Crystal record: Fe2InPb (Imm2)

Fe2InPb was derived from FeSn (P6/mmm) by replacing Sn by In, then replacing 50% of the In by Pb in an ordered pattern.

r2SCAN: meta-GGA DFT, gave the structure
HSE06: hybrid DFT, relaxed for itself
PBEsol: plane-wave DFT, relaxed for itself

Computing times, on virtual CPUs of a shared AMD EPYC server
Method | k-points | One run
r2SCAN | 7×7×7 | 5.3 min on 2 CPUs
PBEsol | 7×7×7 | 3.4 min on 2 CPUs
r2SCAN+rVV10 | 7×7×7 | 2.5 min on 4 CPUs
HISS | 7×7×7 | 5.5 min on 16 CPUs
HSE06 | 7×7×7 | 4.1 min on 16 CPUs
PBEsol+DMFT (w2dynamics) | 8×8×8 | not given
One run is the wall time to compute the 12-atom cell from scratch, at fixed geometry with those k-points, plus any analysis of its bands, orbitals and charges, which differs between methods. DMFT's k-points and times are for primitive cells, which can have fewer atoms, and one run covers its bands and all the iterations of its loop.

r2SCAN tends to overstate a metal's moments. HSE06 tends to make a metal's bands too wide and its moments too large, so a GGA is often nearer to measurement. Bulk Fe2InPb was computed with parallel spins. At its relaxed geometry under PBEsol, the lower of two antiparallel starts ends within 15 meV per magnetic atom, so the true order is left open. That test may not hold for r2SCAN, which finds much larger moments.

The crystal is orthorhombic (Imm2). Its primitive cell in POSCAR format:
Fe2InPb
1.0
5.3811 0 0
-2.6906 4.6646 4.6378
-2.6906 -4.6646 4.6378
Fe Pb In
6 3 3
Direct
0.5009 0.0026 0.9991
0.9991 0.5009 0.4974
0.252 0.2484 0.7502
0.7535 0.7498 0.2516
0.7465 0.2484 0.7502
0.248 0.7498 0.2516
0.999 0.9991 0.9989
0.501 0.5011 0.5009
0.25 0.5848 0.9152
0.75 0.0819 0.4181
0.75 0.4107 0.0893
0.25 0.9226 0.5774

Property | Method and value
Formation energy (eV/atom) | r2SCAN gives 0.171, HSE06 gives 0.107, PBEsol gives 0.183
Spin moment per atom (μB) | r2SCAN gives 1.25, HSE06 gives 1.37, PBEsol gives 0.94
Volume per atom (Å³) | r2SCAN gives 19.40, HSE06 gives 20.25, PBEsol gives 17.98
Bulk modulus (GPa) | PBEsol gives 99

It has no band gap in r2SCAN, and the states at the Fermi level are mainly Fe d. It has none in HISS or HSE06 either. The machine-learned potential PET-OMat-S disagrees on the bulk modulus, giving 72 GPa. Dynamical mean-field theory (PBEsol+DMFT in w2dynamics; U = 6.6 eV and J = 0.82 eV on Fe d) describes the paramagnet at 600 K. Such results depend on U and J. The paramagnet is a bad metal, in which d electrons of Fe scatter too strongly to form quasiparticles, so it has no mass enhancement. It has unscreened d moments of up to 2.0 μB.

At 0 K, r2SCAN finds no imaginary vibration at the zone centre. In r2SCAN it is unstable against its elements.